Crystal record: Eu2NiIn8 (P4/mmm)

The starting structure is that of Sm2CoGa8 (P4/mmm), with Sm replaced by Eu, Ga replaced by In, and Co replaced by Ni.

Method
VASP relaxed the atoms and the lattice in PBE+U, with PBE PAW potentials (Ni_pv, In_d, Eu), a 520 eV cutoff, Gaussian smearing of 0.1 eV, U = 6 eV on Eu f and 4×4×2 k-points along the computed cell's own vectors. The spins are collinear and spin–orbit coupling is left out, so no moment has an orbital part. An atom's moment is the part within a sphere round it, so the atoms' moments needn't add up to the cell's. In a test, a search of spin orders like the one below ended with antiparallel spins for three in four known antiferromagnets, and with parallel ones for seven in eight ferromagnets.

Computing times, on virtual CPUs of a shared Intel Xeon server
Method | k-points | Work | Runs | Total CPU time
PBE+U (VASP) | 4×4×2 | 1 cell of 22 atoms, relaxed | 7 | 66 h
A total includes any relaxation, mostly from another method's geometry, and further runs for band edges, spin states, other properties or references, whose cells and meshes can differ.

The PBE+U formation energy is against the pure elements, each relaxed by the same method, and has no fitted corrections. In a test on known compounds, such values lay typically 0.05 eV per atom from measured enthalpies, and over 0.18 in one case of ten. It doesn't show whether the crystal is stable against other compounds.

Structure
The crystal is tetragonal (P4/mmm). Its 22-atom cell in fractional coordinates:
a, b, c = 6.655, 6.655, 12.535 Å; α, β, γ = 90°, 90°, 90°
Ni 0 0 0
Ni 0.5 0.5 0
In 0.75 0.75 0.1177
In 0.75 0.25 0.1177
In 0.75 0.75 0.8823
In 0.75 0.25 0.8823
In 0.75 0.75 0.5
In 0.75 0.25 0.5
In 0.5 0 0.3056
In 0.5 0 0.6944
In 0.25 0.25 0.1177
In 0.25 0.75 0.1177
In 0.25 0.25 0.8823
In 0.25 0.75 0.8823
In 0.25 0.25 0.5
In 0.25 0.75 0.5
In 0 0.5 0.3056
In 0 0.5 0.6944
Eu 0 0 0.3041
Eu 0 0 0.6959
Eu 0.5 0.5 0.3041
Eu 0.5 0.5 0.6959

Spin moments in μB, in the same order of atoms:
PBE+U: 0.00 0.00 0.00 0.00 0.00 0.00 0.00 0.00 0.00 0.00 0.00 0.00 0.00 0.00 0.00 0.00 0.00 0.00 6.72 −6.72 −6.72 6.72

Results
Net spin moment of the 22-atom cell: PBE+U gives 0.00 μB
Formation energy: PBE+U gives −0.303 eV/atom
Volume: PBE+U gives 25.23 Å³ per atom

In PBE+U the state given has antiparallel spins that cancel, and no gap or one of under 0.1 eV. Its spins started with sizes of 7 μB on Eu. The cell was doubled to hold this order. The crystal was first relaxed from a start with the spin of Eu opposed to those of the 3d metals, and two other patterns of signs were then tried at that geometry. The lower lay 7 meV per atom of Eu below the first state, so it was relaxed in its turn and is the one given. The first had parallel spins, with a net moment of 28.34 μB for this cell. So small a difference leaves the true order open. The relaxation kept the symmetry of the atoms and their starting spins. Any distortions of under 0.02 Å were then averaged out.